Crystal record: Pt2SiGe3 (P3m1)

Pt2SiGe3 was built from Sn2SiGe3 (P3m1; itself made from Ge by substitution) by replacing Sn by Pt.

Method
Our DFT code relaxed the cell in r2SCAN, with our DFT code's soft PAW datasets, plane waves to 500 eV, Gaussian smearing of 0.1 eV. A copy was also relaxed with the hybrid HSE06 (our DFT code), PBEsol (our DFT code) and the machine-learned potential PET-OMat-S.

Computing times, on virtual CPUs of a shared AMD EPYC server
Method | k-points | One run
r2SCAN (our DFT code) | 10×10×4 | 60 s on 1 CPU
PBEsol (our DFT code) | 10×10×4 | 30 s on 1 CPU
r2SCAN+rVV10 (our DFT code) | 10×10×4 | 76 s on 2 CPUs
MS0 (VASP) | 10×10×4 | not given
HSE06 (our DFT code) | 8×8×3 | 55 s on 4 CPUs
HSE03 (our DFT code) | 8×8×3 | 54 s on 4 CPUs
PET-OMat-S | n/a | under 1 s on 1 CPU
One run is the wall time to compute the 6-atom cell from scratch, at fixed geometry with those k-points, plus any analysis of its bands, orbitals and charges, which differs between methods.

A machine-learned potential finds that this structure, once disturbed, distorts and gains at least 87 meV per atom. HSE06 tends to make a metal's bands too wide and its moments too large, so a GGA is often nearer to measurement. The density of states is a broadened average over interpolated bands, and can be 20% or more from the value at the Fermi level itself.

Structure
The crystal is trigonal (P3m1). Its primitive cell in JSON:
{"lattice_angstrom": [[3.8782, 0.0, 0.0], [-1.9391, 3.3586, 0.0], [0.0, 0.0, 9.86]], "species": ["Si", "Ge", "Ge", "Ge", "Pt", "Pt"], "fractional": [[0.3333, 0.6667, 0.3375], [0.0, 0.0, 0.005], [0.6667, 0.3333, 0.6636], [0.0, 0.0, 0.2584], [0.6667, 0.3333, 0.9104], [0.3333, 0.6667, 0.5751]]}

Stability
At 0 K, r2SCAN finds no imaginary vibration at the zone centre, though PBEsol finds it unstable against strain.

Properties
Property | Method and value
Formation energy (eV/atom) | r2SCAN gives −0.104, HSE06 gives −0.100, PBEsol gives −0.063, PET-OMat-S gives −0.109
Volume per atom (Å³) | r2SCAN gives 21.41, HSE06 gives 21.38, PBEsol gives 21.25, PET-OMat-S gives 22.22
Density of states at E_F (states/eV per atom) | r2SCAN gives 0.39, HSE06 gives 0.29, PBEsol gives 0.41
Highest phonon at Γ (cm⁻¹) | r2SCAN gives 409, HSE06 gives 423, PBEsol gives 402, PET-OMat-S gives 369

It has no band gap in r2SCAN. It has none in HSE06 or HSE03 either.